Relaxed structures: AlNbO4

In AlNbO4, one Al atom in 8 was replaced by Mg, Zn or Sn. All runs used one cell of 48 atoms, in which the atoms and the lattice relaxed.

AlNbO4 (P2/c), relaxed in r2SCAN+rVV10:
{"group": "P2/c", "cell": {"a": 4.536, "b": 5.432, "c": 4.857, "beta": 92.05}, "sites": [["Al", "2e", 0, 0.1577, 0.75], ["Nb", "2f", 0.5, 0.3096, 0.25], ["O", "4g", 0.223, 0.1091, 0.4311], ["O", "4g", 0.2659, 0.3829, 0.9135]]}

Mg substituting for Al in AlNbO4 (P2/c), 1 in 8, spin-polarized, relaxed in r2SCAN:
{"group": "C2", "cell": {"a": 13.203, "b": 10.978, "c": 9.104, "beta": 132.2}, "sites": [["Al", "2a", 0, 0.9531, 0], ["Al", "2b", 0, 0.4521, 0.5], ["Al", "2b", 0, 0.9534, 0.5], ["Al", "4c", 0.2494, 0.7973, 0.7477], ["Al", "4c", 0.2499, 0.2965, 0.7488], ["Mg", "2a", 0, 0.4565, 0], ["Nb", "4c", 0.0008, 0.2198, 0.7522], ["Nb", "4c", 0.0037, 0.7194, 0.752], ["Nb", "4c", 0.2491, 0.0304, 0.9999], ["Nb", "4c", 0.2499, 0.5316, 0.5007], ["O", "4c", 0.0807, 0.0657, 0.9481], ["O", "4c", 0.0811, 0.0646, 0.4472], ["O", "4c", 0.0811, 0.5648, 0.4483], ["O", "4c", 0.0865, 0.8179, 0.477], ["O", "4c", 0.0876, 0.5724, 0.9448], ["O", "4c", 0.0889, 0.3193, 0.4782], ["O", "4c", 0.09, 0.8207, 0.9786], ["O", "4c", 0.0951, 0.3148, 0.9797], ["O", "4c", 0.16, 0.9308, 0.7713], ["O", "4c", 0.1602, 0.9305, 0.2708], ["O", "4c", 0.1611, 0.4303, 0.7712], ["O", "4c", 0.1667, 0.6846, 0.3008], ["O", "4c", 0.1673, 0.1853, 0.3006], ["O", "4c", 0.1678, 0.184, 0.7997], ["O", "4c", 0.1691, 0.6855, 0.7986], ["O", "4c", 0.1722, 0.426, 0.2896]]}

Mg substituting for Al in AlNbO4 (P2/c), 1 in 8, spin-polarized, relaxed in PBEsol:
{"group": "C2", "cell": {"a": 13.204, "b": 10.96, "c": 9.106, "beta": 132.22}, "sites": [["Al", "2a", 0, 0.9531, 0], ["Al", "2b", 0, 0.4522, 0.5], ["Al", "2b", 0, 0.9535, 0.5], ["Al", "4c", 0.2493, 0.7973, 0.7478], ["Al", "4c", 0.2499, 0.2965, 0.7489], ["Mg", "2a", 0, 0.4564, 0], ["Nb", "4c", 0.0007, 0.2189, 0.7521], ["Nb", "4c", 0.0035, 0.7186, 0.7519], ["Nb", "4c", 0.2489, 0.0315, 0.9998], ["Nb", "4c", 0.2499, 0.5326, 0.5007], ["O", "4c", 0.0807, 0.0661, 0.9476], ["O", "4c", 0.081, 0.5653, 0.4477], ["O", "4c", 0.0812, 0.065, 0.4468], ["O", "4c", 0.0861, 0.8176, 0.4766], ["O", "4c", 0.0875, 0.5727, 0.9446], ["O", "4c", 0.0885, 0.3189, 0.4777], ["O", "4c", 0.0897, 0.8204, 0.9781], ["O", "4c", 0.0949, 0.3143, 0.9794], ["O", "4c", 0.1603, 0.9312, 0.7718], ["O", "4c", 0.1605, 0.9308, 0.2713], ["O", "4c", 0.1614, 0.4308, 0.7717], ["O", "4c", 0.1667, 0.6843, 0.3012], ["O", "4c", 0.1674, 0.185, 0.3011], ["O", "4c", 0.1678, 0.1835, 0.8001], ["O", "4c", 0.1692, 0.6851, 0.7992], ["O", "4c", 0.1727, 0.4261, 0.2903]]}

Mg substituting for Al in AlNbO4 (P2/c), 1 in 8, spin-polarized, relaxed in r2SCAN+rVV10:
{"group": "C2", "cell": {"a": 13.159, "b": 10.942, "c": 9.09, "beta": 132.13}, "sites": [["Al", "2a", 0, 0.9534, 0], ["Al", "2b", 0, 0.4524, 0.5], ["Al", "2b", 0, 0.9537, 0.5], ["Al", "4c", 0.2494, 0.797, 0.7478], ["Al", "4c", 0.2499, 0.2962, 0.7488], ["Mg", "2a", 0, 0.4567, 0], ["Nb", "4c", 0.0008, 0.2202, 0.7523], ["Nb", "4c", 0.0037, 0.72, 0.752], ["Nb", "4c", 0.2493, 0.03, 0], ["Nb", "4c", 0.2497, 0.5313, 0.5006], ["O", "4c", 0.0807, 0.0662, 0.9482], ["O", "4c", 0.0809, 0.5654, 0.4484], ["O", "4c", 0.0811, 0.0651, 0.4475], ["O", "4c", 0.0869, 0.8182, 0.4773], ["O", "4c", 0.0874, 0.5728, 0.9452], ["O", "4c", 0.0893, 0.3196, 0.4785], ["O", "4c", 0.0905, 0.8213, 0.979], ["O", "4c", 0.0956, 0.3154, 0.98], ["O", "4c", 0.1595, 0.9303, 0.7709], ["O", "4c", 0.1597, 0.9301, 0.2706], ["O", "4c", 0.1606, 0.4299, 0.7708], ["O", "4c", 0.1668, 0.6842, 0.3006], ["O", "4c", 0.1674, 0.1847, 0.3003], ["O", "4c", 0.1678, 0.1835, 0.7994], ["O", "4c", 0.1693, 0.6849, 0.7985], ["O", "4c", 0.1714, 0.4255, 0.289]]}

Zn substituting for Al in AlNbO4 (P2/c), 1 in 8, spin-polarized, relaxed in r2SCAN:
{"group": "C2", "cell": {"a": 13.182, "b": 10.975, "c": 9.112, "beta": 132.17}, "sites": [["Al", "2a", 0, 0.9535, 0], ["Al", "2b", 0, 0.4523, 0.5], ["Al", "2b", 0, 0.954, 0.5], ["Al", "4c", 0.2494, 0.7964, 0.7488], ["Al", "4c", 0.2498, 0.2963, 0.7488], ["Nb", "4c", 0.0003, 0.2193, 0.7505], ["Nb", "4c", 0.0036, 0.7195, 0.7531], ["Nb", "4c", 0.2482, 0.03, 0.9998], ["Nb", "4c", 0.2495, 0.0325, 0.4973], ["O", "4c", 0.081, 0.0656, 0.9485], ["O", "4c", 0.081, 0.5648, 0.4478], ["O", "4c", 0.0814, 0.065, 0.4477], ["O", "4c", 0.0871, 0.8183, 0.4781], ["O", "4c", 0.0874, 0.5727, 0.9454], ["O", "4c", 0.0892, 0.3197, 0.4784], ["O", "4c", 0.0902, 0.821, 0.9789], ["O", "4c", 0.0953, 0.314, 0.9794], ["O", "4c", 0.1598, 0.9304, 0.7716], ["O", "4c", 0.1602, 0.9305, 0.271], ["O", "4c", 0.1609, 0.4302, 0.7712], ["O", "4c", 0.1664, 0.685, 0.3007], ["O", "4c", 0.1674, 0.1838, 0.7992], ["O", "4c", 0.1677, 0.1848, 0.3011], ["O", "4c", 0.1686, 0.6849, 0.7987], ["O", "4c", 0.1722, 0.4263, 0.2883], ["Zn", "2a", 0, 0.4583, 0]]}

Zn substituting for Al in AlNbO4 (P2/c), 1 in 8, spin-polarized, relaxed in PBEsol:
{"group": "C2", "cell": {"a": 13.184, "b": 10.96, "c": 9.108, "beta": 132.19}, "sites": [["Al", "2a", 0, 0.9534, 0], ["Al", "2b", 0, 0.4522, 0.5], ["Al", "2b", 0, 0.9538, 0.5], ["Al", "4c", 0.2494, 0.7966, 0.7489], ["Al", "4c", 0.2498, 0.2965, 0.7489], ["Nb", "4c", 0.0002, 0.2184, 0.7504], ["Nb", "4c", 0.0034, 0.7187, 0.7528], ["Nb", "4c", 0.2483, 0.0311, 0.9997], ["Nb", "4c", 0.2498, 0.0334, 0.4978], ["O", "4c", 0.0808, 0.5653, 0.4472], ["O", "4c", 0.0809, 0.066, 0.948], ["O", "4c", 0.0814, 0.0653, 0.4474], ["O", "4c", 0.0867, 0.8178, 0.4776], ["O", "4c", 0.0871, 0.5728, 0.9455], ["O", "4c", 0.0888, 0.3194, 0.4778], ["O", "4c", 0.0897, 0.8207, 0.9784], ["O", "4c", 0.0949, 0.3137, 0.9788], ["O", "4c", 0.1601, 0.9307, 0.7721], ["O", "4c", 0.1606, 0.9309, 0.2716], ["O", "4c", 0.1613, 0.4307, 0.7719], ["O", "4c", 0.1666, 0.6847, 0.3013], ["O", "4c", 0.1675, 0.1833, 0.7995], ["O", "4c", 0.1677, 0.1845, 0.3012], ["O", "4c", 0.1688, 0.6845, 0.7995], ["O", "4c", 0.1726, 0.4265, 0.2889], ["Zn", "2a", 0, 0.4579, 0]]}

Zn substituting for Al in AlNbO4 (P2/c), 1 in 8, spin-polarized, relaxed in r2SCAN+rVV10:
{"group": "C2", "cell": {"a": 13.136, "b": 10.937, "c": 9.096, "beta": 132.09}, "sites": [["Al", "2a", 0, 0.9538, 0], ["Al", "2b", 0, 0.4526, 0.5], ["Al", "2b", 0, 0.9544, 0.5], ["Al", "4c", 0.2494, 0.7962, 0.7488], ["Al", "4c", 0.2498, 0.296, 0.7489], ["Nb", "4c", 0.0001, 0.2197, 0.7502], ["Nb", "4c", 0.0035, 0.72, 0.7529], ["Nb", "4c", 0.2482, 0.0296, 0.9999], ["Nb", "4c", 0.2498, 0.032, 0.4976], ["O", "4c", 0.0809, 0.5654, 0.448], ["O", "4c", 0.0809, 0.0662, 0.9486], ["O", "4c", 0.0814, 0.0656, 0.448], ["O", "4c", 0.0873, 0.5731, 0.946], ["O", "4c", 0.0876, 0.8186, 0.4784], ["O", "4c", 0.0897, 0.3201, 0.4788], ["O", "4c", 0.0907, 0.8215, 0.9794], ["O", "4c", 0.0957, 0.3147, 0.9796], ["O", "4c", 0.1593, 0.93, 0.7712], ["O", "4c", 0.1597, 0.93, 0.2708], ["O", "4c", 0.1604, 0.4298, 0.7708], ["O", "4c", 0.1664, 0.6844, 0.3003], ["O", "4c", 0.1675, 0.1833, 0.7991], ["O", "4c", 0.1678, 0.1842, 0.3008], ["O", "4c", 0.1688, 0.6843, 0.7987], ["O", "4c", 0.1714, 0.4257, 0.2877], ["Zn", "2a", 0, 0.4583, 0]]}

Sn substituting for Al in AlNbO4 (P2/c), 1 in 8, relaxed in r2SCAN:
{"group": "C2", "cell": {"a": 13.296, "b": 10.984, "c": 9.131, "beta": 132.23}, "sites": [["Al", "2a", 0, 0.95, 0], ["Al", "2b", 0, 0.4524, 0.5], ["Al", "2b", 0, 0.9536, 0.5], ["Al", "4c", 0.246, 0.7972, 0.7463], ["Al", "4c", 0.2485, 0.7955, 0.2488], ["Nb", "4c", 0.0014, 0.2143, 0.2582], ["Nb", "4c", 0.0024, 0.7197, 0.7493], ["Nb", "4c", 0.2438, 0.0318, 0.0014], ["Nb", "4c", 0.2475, 0.038, 0.4889], ["O", "4c", 0.0785, 0.0641, 0.9474], ["O", "4c", 0.08, 0.0649, 0.4467], ["O", "4c", 0.0803, 0.5635, 0.4468], ["O", "4c", 0.0864, 0.8189, 0.4772], ["O", "4c", 0.089, 0.572, 0.948], ["O", "4c", 0.0895, 0.8202, 0.9774], ["O", "4c", 0.0895, 0.3186, 0.4797], ["O", "4c", 0.0945, 0.3139, 0.9791], ["O", "4c", 0.1604, 0.9317, 0.773], ["O", "4c", 0.1608, 0.9303, 0.2703], ["O", "4c", 0.1612, 0.4308, 0.7713], ["O", "4c", 0.1643, 0.6847, 0.2977], ["O", "4c", 0.1678, 0.1849, 0.8005], ["O", "4c", 0.1687, 0.685, 0.799], ["O", "4c", 0.1696, 0.1862, 0.3021], ["O", "4c", 0.1738, 0.4279, 0.29], ["Sn", "2a", 0, 0.4557, 0]]}

Sn substituting for Al in AlNbO4 (P2/c), 1 in 8, relaxed in PBEsol:
{"group": "C2", "cell": {"a": 13.308, "b": 10.978, "c": 9.128, "beta": 132.3}, "sites": [["Al", "2a", 0, 0.9499, 0], ["Al", "2b", 0, 0.452, 0.5], ["Al", "2b", 0, 0.9535, 0.5], ["Al", "4c", 0.2458, 0.7974, 0.7463], ["Al", "4c", 0.2486, 0.7957, 0.249], ["Nb", "4c", 0.0014, 0.2133, 0.2578], ["Nb", "4c", 0.0025, 0.7189, 0.7495], ["Nb", "4c", 0.2438, 0.0328, 0.0015], ["Nb", "4c", 0.2479, 0.0388, 0.4894], ["O", "4c", 0.0784, 0.0646, 0.947], ["O", "4c", 0.0803, 0.5638, 0.4464], ["O", "4c", 0.0804, 0.0651, 0.4466], ["O", "4c", 0.0858, 0.8185, 0.4765], ["O", "4c", 0.0891, 0.3184, 0.4788], ["O", "4c", 0.0892, 0.82, 0.9769], ["O", "4c", 0.0898, 0.5727, 0.9482], ["O", "4c", 0.0945, 0.3131, 0.9786], ["O", "4c", 0.1607, 0.9322, 0.7737], ["O", "4c", 0.1613, 0.9306, 0.2711], ["O", "4c", 0.1617, 0.4311, 0.7719], ["O", "4c", 0.164, 0.6842, 0.2977], ["O", "4c", 0.1674, 0.1845, 0.8002], ["O", "4c", 0.1688, 0.6847, 0.7991], ["O", "4c", 0.1693, 0.1862, 0.3021], ["O", "4c", 0.1753, 0.4279, 0.2921], ["Sn", "2a", 0, 0.4559, 0]]}

Sn substituting for Al in AlNbO4 (P2/c), 1 in 8, relaxed in r2SCAN+rVV10:
{"group": "C2", "cell": {"a": 13.256, "b": 10.95, "c": 9.113, "beta": 132.17}, "sites": [["Al", "2a", 0, 0.9501, 0], ["Al", "2b", 0, 0.4526, 0.5], ["Al", "2b", 0, 0.9537, 0.5], ["Al", "4c", 0.2461, 0.7971, 0.7465], ["Al", "4c", 0.2485, 0.7953, 0.2486], ["Nb", "4c", 0.0016, 0.2147, 0.2583], ["Nb", "4c", 0.0023, 0.72, 0.749], ["Nb", "4c", 0.2436, 0.0314, 0.0012], ["Nb", "4c", 0.2474, 0.0378, 0.4888], ["O", "4c", 0.0783, 0.0647, 0.9475], ["O", "4c", 0.08, 0.564, 0.4467], ["O", "4c", 0.08, 0.0653, 0.4473], ["O", "4c", 0.0868, 0.8192, 0.4776], ["O", "4c", 0.0891, 0.5724, 0.9485], ["O", "4c", 0.0899, 0.8207, 0.9776], ["O", "4c", 0.0901, 0.319, 0.4802], ["O", "4c", 0.0949, 0.3143, 0.9794], ["O", "4c", 0.1599, 0.9313, 0.7727], ["O", "4c", 0.1604, 0.9299, 0.2702], ["O", "4c", 0.1608, 0.4304, 0.7711], ["O", "4c", 0.1644, 0.6843, 0.2974], ["O", "4c", 0.168, 0.1843, 0.8006], ["O", "4c", 0.1688, 0.6844, 0.7988], ["O", "4c", 0.1698, 0.1859, 0.3017], ["O", "4c", 0.1731, 0.4276, 0.2895], ["Sn", "2a", 0, 0.4559, 0]]}
